Relaxed structures: Zr10Sn7

In Zr10Sn7, every Sn atom was replaced by Al, Ge or Pb. Each began in the structure of Zr10Sn7, and the atoms and the lattice relaxed within its symmetry.

Zr10Ge7 (P-31m), held on the lattice of Zr10Sn7, relaxed in PBEsol (Quantum ESPRESSO):
{"group": "P-31m", "cell": {"a": 8.576, "c": 5.864}, "sites": [["Ge", "1b", 0, 0, 0.5], ["Ge", "6k", 0, 0.3884, 0.7498], ["Zr", "2c", "1/3", "2/3", 0], ["Zr", "2d", "1/3", "2/3", 0.5], ["Zr", "6k", 0, 0.2668, 0.2493]]}
